Relaxed structures: Ti3Si

Superlattices of Ti3Si and Nb3Si were built with (100) interfaces. Each has n planes of Ti and then n of Nb, and n was varied. Each stands free: its atoms and lattice relaxed, so the two kinds of layer share one in-plane lattice. The two pure crystals are given unstrained, in the same structure.

Ti3Si (Pmmn), relaxed in r2SCAN (VASP):
{"group": "Pmmn", "origin": 2, "cell": {"a": 4.478, "b": 5.4, "c": 5.117}, "sites": [["Si", "2b", 0.25, 0.75, 0.1742], ["Ti", "2a", 0.25, 0.25, 0.1188], ["Ti", "4e", 0.25, 0.0027, 0.6495]]}

Ti3Si (Pmmn), relaxed in PBEsol (GPAW):
{"group": "Pmmn", "origin": 2, "cell": {"a": 4.446, "b": 5.353, "c": 5.078}, "sites": [["Si", "2b", 0.25, 0.75, 0.1739], ["Ti", "2a", 0.25, 0.25, 0.1194], ["Ti", "4e", 0.25, 0.002, 0.6498]]}

Ti3Si (Pmmn), relaxed in AM05 (VASP):
{"group": "Pmmn", "origin": 2, "cell": {"a": 4.442, "b": 5.352, "c": 5.075}, "sites": [["Si", "2b", 0.25, 0.75, 0.1743], ["Ti", "2a", 0.25, 0.25, 0.1188], ["Ti", "4e", 0.25, 0.0022, 0.65]]}

Ti3Si (Pmmn), relaxed in MS-PBEl (VASP):
{"group": "Pmmn", "origin": 2, "cell": {"a": 4.486, "b": 5.419, "c": 5.14}, "sites": [["Si", "2b", 0.25, 0.75, 0.1737], ["Ti", "2a", 0.25, 0.25, 0.1207], ["Ti", "4e", 0.25, 0.0024, 0.6489]]}

Ti3Si (Pmmn), relaxed in TPSS (VASP):
{"group": "Pmmn", "origin": 2, "cell": {"a": 4.46, "b": 5.379, "c": 5.097}, "sites": [["Si", "2b", 0.25, 0.75, 0.174], ["Ti", "2a", 0.25, 0.25, 0.1195], ["Ti", "4e", 0.25, 0.0021, 0.6495]]}

Ti3Nb3Si2 (Pmm2), 1 + 1 superlattice, unstable to distortion according to a learned potential, relaxed in PBEsol (GPAW):
{"group": "Pmm2", "cell": {"a": 4.498, "b": 5.336, "c": 5.243}, "sites": [["Nb", "1d", 0.5, 0.5, 0.1141], ["Nb", "2h", 0.5, 0.242, 0.6455], ["Si", "1b", 0, 0.5, 0.8276], ["Si", "1c", 0.5, 0, 0.1713], ["Ti", "1a", 0, 0, 0.8905], ["Ti", "2g", 0, 0.2511, 0.3527]]}

Ti3Nb3Si2 (Pmm2), 1 + 1 superlattice, unstable to distortion according to a learned potential, relaxed in AM05 (VASP):
{"group": "Pmm2", "cell": {"a": 4.498, "b": 5.353, "c": 5.248}, "sites": [["Nb", "1d", 0.5, 0.5, 0.1149], ["Nb", "2h", 0.5, 0.2424, 0.6449], ["Si", "1b", 0, 0.5, 0.8279], ["Si", "1c", 0.5, 0, 0.1713], ["Ti", "1a", 0, 0, 0.8912], ["Ti", "2g", 0, 0.2507, 0.3525]]}

Ti3Nb3Si2 (Pmm2), 1 + 1 superlattice, unstable to distortion according to a learned potential, relaxed in MS-PBEl (VASP):
{"group": "Pmm2", "cell": {"a": 4.53, "b": 5.395, "c": 5.287}, "sites": [["Nb", "1d", 0.5, 0.5, 0.1141], ["Nb", "2h", 0.5, 0.2422, 0.6464], ["Si", "1b", 0, 0.5, 0.8279], ["Si", "1c", 0.5, 0, 0.1721], ["Ti", "1a", 0, 0, 0.8877], ["Ti", "2g", 0, 0.251, 0.3527]]}

Ti3Nb3Si2 (Pmm2), 1 + 1 superlattice, unstable to distortion according to a learned potential, relaxed in TPSS (VASP):
{"group": "Pmm2", "cell": {"a": 4.516, "b": 5.375, "c": 5.262}, "sites": [["Nb", "1d", 0.5, 0.5, 0.1149], ["Nb", "2h", 0.5, 0.2425, 0.6451], ["Si", "1b", 0, 0.5, 0.8278], ["Si", "1c", 0.5, 0, 0.1708], ["Ti", "1a", 0, 0, 0.8905], ["Ti", "2g", 0, 0.2504, 0.3529]]}

Ti3Nb3Si2 (P21/m), 2 + 2 superlattice, unstable to distortion according to a learned potential, relaxed in PBEsol (GPAW):
{"group": "P2_1/m", "cell": {"a": 5.238, "b": 5.338, "c": 9.013, "beta": 90.07}, "sites": [["Nb", "2e", 0.1085, 0.25, 0.6237], ["Nb", "4f", 0.3563, 0.008, 0.3714], ["Si", "2e", 0.1698, 0.75, 0.6301], ["Si", "2e", 0.1749, 0.75, 0.1209], ["Ti", "2e", 0.1146, 0.25, 0.1243], ["Ti", "4f", 0.3492, 0.0018, 0.8774]]}

Nb3Si (Pmmn), unstable to distortion according to a learned potential, relaxed in PBEsol (GPAW):
{"group": "Pmmn", "origin": 2, "cell": {"a": 4.568, "b": 5.355, "c": 5.349}, "sites": [["Nb", "2a", 0.25, 0.25, 0.108], ["Nb", "4e", 0.25, 0.5091, 0.645], ["Si", "2b", 0.25, 0.75, 0.1733]]}

Nb3Si (Pmmn), unstable to distortion according to a learned potential, relaxed in AM05 (VASP):
{"group": "Pmmn", "origin": 2, "cell": {"a": 4.58, "b": 5.38, "c": 5.36}, "sites": [["Nb", "2a", 0.25, 0.25, 0.1078], ["Nb", "4e", 0.25, 0.5085, 0.6451], ["Si", "2b", 0.25, 0.75, 0.173]]}

Nb3Si (Pmmn), unstable to distortion according to a learned potential, relaxed in MS-PBEl (VASP):
{"group": "Pmmn", "origin": 2, "cell": {"a": 4.591, "b": 5.403, "c": 5.381}, "sites": [["Nb", "2a", 0.25, 0.25, 0.1071], ["Nb", "4e", 0.25, 0.5088, 0.6453], ["Si", "2b", 0.25, 0.75, 0.1734]]}

Nb3Si (Pmmn), unstable to distortion according to a learned potential, relaxed in TPSS (VASP):
{"group": "Pmmn", "origin": 2, "cell": {"a": 4.591, "b": 5.4, "c": 5.369}, "sites": [["Nb", "2a", 0.25, 0.25, 0.1081], ["Nb", "4e", 0.25, 0.5084, 0.6449], ["Si", "2b", 0.25, 0.75, 0.173]]}
